Relaxed structures: In2O3

The amount of Ga in In2O3 was varied, by putting it in place of one In atom in cells of 40 and 20 atoms. In each cell the atoms and the lattice relaxed.

In2O3 (Pbcn), relaxed in r2SCAN+D3(BJ) (VASP):
{"group": "Pbcn", "cell": {"a": 7.964, "b": 5.513, "c": 5.605}, "sites": [["In", "8d", 0.1148, 0.2476, 0.529], ["O", "4c", 0, 0.043, 0.25], ["O", "8d", 0.1507, 0.3903, 0.8953]]}

Ga substituting for In in In2O3 (Pbcn), 6.25% Ga, relaxed in PBEsol (VASP):
40
Lattice="5.5828 5.4906 -0.0195 5.5896 -5.4975 -0.0184 0.0269 0.0008 -7.9428" pbc="T T T"
In 5.471 -4.128 -7.052
In 8.249 -1.393 -7.067
In 2.663 -1.337 -7.061
In 5.423 1.359 -7.082
O 6.171 -2.119 -6.771
O 3.363 2.092 -6.82
O 8.986 2.146 -6.778
O 6.189 3.367 -6.79
O 6.216 -4.891 -5.176
O 3.388 -0.604 -5.174
O 8.979 -0.621 -5.201
O 6.174 0.62 -5.206
In 5.447 -1.387 -4.893
In 2.666 1.388 -4.902
In 8.24 1.378 -4.901
In 5.449 4.112 -4.908
O 4.218 -2.985 -3.96
O 7.018 -2.528 -4.003
O 4.221 2.524 -4.022
O 7.004 2.981 -3.973
In 5.741 1.388 -3.056
In 5.813 -4.098 -3.035
In 2.975 -1.358 -3.034
In 8.571 -1.437 -3.042
O 5.047 -0.624 -2.813
O 7.798 0.562 -2.797
O 5.029 4.897 -2.794
O 2.32 0.67 -2.657
O 4.985 -3.345 -1.205
O 7.812 -2.294 -1.195
O 4.876 2.136 -1.221
O 7.76 3.332 -1.221
In 5.74 -1.364 -0.933
Ga 2.923 1.351 -0.87
In 8.539 1.351 -0.944
In 5.736 4.122 -0.934
O 4.119 -0.177 -0.119
O 1.447 0.313 -0.057
O 9.779 -0.241 -0.033
O 6.969 0.21 -0.049

Ga substituting for In in In2O3 (Pbcn), 12.5% Ga, relaxed in PBEsol (VASP):
20
Lattice="-0.01 5.4536 -0.0032 5.5501 -0.0102 -0.0394 0.0561 0.0046 -7.9206" pbc="T T T"
In 5.427 1.352 -7.085
In 2.668 4.095 -7.061
O 3.363 2.08 -6.813
O 0.595 3.376 -6.758
O 0.627 0.625 -5.168
O 3.376 4.84 -5.182
In 2.669 1.372 -4.886
In 5.432 4.082 -4.907
O 4.221 2.497 -4
O 1.442 2.958 -3.958
In 0.22 1.402 -2.981
In 2.984 4.057 -2.991
O 5.043 4.842 -2.825
O 2.312 0.629 -2.651
O 4.812 2.125 -1.231
O 2.162 3.16 -1.187
Ga 2.908 1.332 -0.882
In 0.144 4.097 -0.915
O 1.42 0.293 -0.086
O 4.081 5.262 -0.143

Ga substituting for In in In2O3 (Pbcn), 12.5% Ga, relaxed in r2SCAN+D3(BJ) (VASP):
20
Lattice="-0.0104 5.4362 -0.0028 5.54 -0.0106 -0.0424 0.0603 0.0041 -7.9056" pbc="T T T"
In 5.417 1.346 -7.074
In 2.662 4.082 -7.049
O 3.36 2.073 -6.8
O 0.595 3.364 -6.744
O 0.633 0.62 -5.162
O 3.377 4.826 -5.18
In 2.666 1.367 -4.876
In 5.424 4.068 -4.899
O 4.22 2.482 -3.998
O 1.445 2.955 -3.952
In 0.228 1.399 -2.972
In 2.986 4.04 -2.983
O 5.037 4.828 -2.82
O 2.312 0.624 -2.644
O 4.795 2.122 -1.234
O 2.15 3.145 -1.188
Ga 2.905 1.329 -0.875
In 0.144 4.085 -0.912
O 1.414 0.299 -0.09
O 4.068 5.239 -0.149
